Relaxed structures: SrAcGaO4

In SrAcGaO4, every Sr atom was replaced by Ca or Ba. Each began in the structure of SrAcGaO4, and the atoms and the lattice relaxed within its symmetry.

SrAcGaO4 (I4mm), relaxed in r2SCAN+D3(BJ):
{"group": "I4mm", "cell": {"a": 3.848, "c": 12.95}, "sites": [["Ac", "2a", 0, 0, 0.2836], ["Ga", "2a", 0, 0, 0.6279], ["O", "2a", 0, 0, 0.4769], ["O", "2a", 0, 0, 0.8095], ["O", "4b", 0, 0.5, 0.1436], ["Sr", "2a", 0, 0, 0.0004]]}

CaAcGaO4 (I4mm), relaxed in PBEsol:
{"group": "I4mm", "cell": {"a": 3.798, "c": 12.836}, "sites": [["Ac", "2a", 0, 0, 0.285], ["Ca", "2a", 0, 0, 0.9999], ["Ga", "2a", 0, 0, 0.622], ["O", "2a", 0, 0, 0.4743], ["O", "2a", 0, 0, 0.821], ["O", "4b", 0, 0.5, 0.1416]]}

CaAcGaO4 (I4mm), relaxed in r2SCAN+D3(BJ):
{"group": "I4mm", "cell": {"a": 3.782, "c": 12.908}, "sites": [["Ac", "2a", 0, 0, 0.2857], ["Ca", "2a", 0, 0, 0.0007], ["Ga", "2a", 0, 0, 0.6208], ["O", "2a", 0, 0, 0.4749], ["O", "2a", 0, 0, 0.822], ["O", "4b", 0, 0.5, 0.1407]]}

BaAcGaO4 (I4mm), relaxed in PBEsol:
{"group": "I4mm", "cell": {"a": 3.946, "c": 12.996}, "sites": [["Ac", "2a", 0, 0, 0.28], ["Ba", "2a", 0, 0, 0.9978], ["Ga", "2a", 0, 0, 0.6345], ["O", "2a", 0, 0, 0.4773], ["O", "2a", 0, 0, 0.7993], ["O", "4b", 0, 0.5, 0.1483]]}

BaAcGaO4 (I4mm), relaxed in r2SCAN+D3(BJ):
{"group": "I4mm", "cell": {"a": 3.943, "c": 13.053}, "sites": [["Ac", "2a", 0, 0, 0.2802], ["Ba", "2a", 0, 0, 0.9975], ["Ga", "2a", 0, 0, 0.6345], ["O", "2a", 0, 0, 0.4787], ["O", "2a", 0, 0, 0.7985], ["O", "4b", 0, 0.5, 0.148]]}

CaAcGaO4 (I4mm), held on the lattice of SrAcGaO4, relaxed in r2SCAN:
{"group": "I4mm", "cell": {"a": 3.865, "c": 13.034}, "sites": [["Ac", "2a", 0, 0, 0.2849], ["Ca", "2a", 0, 0, 0.0004], ["Ga", "2a", 0, 0, 0.6207], ["O", "2a", 0, 0, 0.4755], ["O", "2a", 0, 0, 0.8218], ["O", "4b", 0, 0.5, 0.1411]]}

CaAcGaO4 (I4mm), held on the lattice of SrAcGaO4, relaxed in PBEsol:
{"group": "I4mm", "cell": {"a": 3.861, "c": 12.869}, "sites": [["Ac", "2a", 0, 0, 0.2844], ["Ca", "2a", 0, 0, 0.9998], ["Ga", "2a", 0, 0, 0.6228], ["O", "2a", 0, 0, 0.4747], ["O", "2a", 0, 0, 0.8202], ["O", "4b", 0, 0.5, 0.1418]]}

CaAcGaO4 (I4mm), held on the lattice of SrAcGaO4, relaxed in r2SCAN+D3(BJ):
{"group": "I4mm", "cell": {"a": 3.848, "c": 12.95}, "sites": [["Ac", "2a", 0, 0, 0.2852], ["Ca", "2a", 0, 0, 0.0007], ["Ga", "2a", 0, 0, 0.6214], ["O", "2a", 0, 0, 0.4753], ["O", "2a", 0, 0, 0.8212], ["O", "4b", 0, 0.5, 0.1408]]}
